Tl2LiInCl6 (P4/mmm)

This crystal was built from Cs2LiInI6 (P4/mmm; itself made from CsPbI3 by substitution) by replacing I by Cl, then replacing Cs by Tl.

We optimised the atoms and lattice with plane-wave PBEsol in GPAW, keeping the symmetry. We then ran the hybrid HSE06@PBE (GPAW) and r2SCAN (VASP) on the result. For comparison we relaxed it with the machine-learned potential PET-OMat-S.

Computing times, on virtual CPUs of a shared server
Method | k-points | One run
PBEsol (GPAW) | 5×5×3 | 2 min on 2 CPUs
r2SCAN (VASP) | 5×5×3 | not given
HSE06@PBE (GPAW) | 3×3×2 | 2 min on 2 CPUs
PET-OMat-S | n/a | under 1 s on 1 CPU
One run is the wall time to compute the 10-atom cell from scratch, at fixed geometry with those k-points, plus any analysis of its bands, orbitals and charges, which differs between methods.

A machine-learned potential finds that this structure, once disturbed, distorts and gains at least 21 meV per atom. Spin-orbit coupling is left out of the properties listed below, though the crystal holds Tl.

data_Tl2LiInCl6
_symmetry_space_group_name_H-M 'P4/mmm'
_symmetry_Int_Tables_number 123
_cell_length_a 5.035
_cell_length_b 5.035
_cell_length_c 10.111
_cell_angle_alpha 90
_cell_angle_beta 90
_cell_angle_gamma 90
loop_
_atom_site_label
_atom_site_fract_x
_atom_site_fract_y
_atom_site_fract_z
Li1 0 0 0.5
In1 0 0 0
Cl1 0 0.5 0
Cl2 0 0 0.2402
Cl3 0 0.5 0.5
Tl1 0.5 0.5 0.3066

Li has 6 Cl at 2.52 to 2.63 Å; In has 6 Cl at 2.43 to 2.52 Å.

Band gap (eV): PBEsol gives 1.65, HSE06@PBE gives 2.63, r2SCAN gives 2.13
Formation energy (eV/atom): PBEsol gives −1.205, PET-OMat-S gives −1.354
Volume per atom (Å³): PBEsol gives 25.63, PET-OMat-S gives 28.00
Bulk modulus (GPa): PBEsol gives 26, PET-OMat-S gives 20
Harmonic-mean electron mass (m_e): r2SCAN gives 0.600
Harmonic-mean hole mass (m_e): r2SCAN gives 1.17

In PBEsol the gap is direct; the valence edge is mainly Cl p and Tl s; the conduction edge is mainly In s and Cl p.

At 0 K, PET-OMat-S finds it unstable, with imaginary vibration in a supercell of 40 atoms (down to 66i cm⁻¹).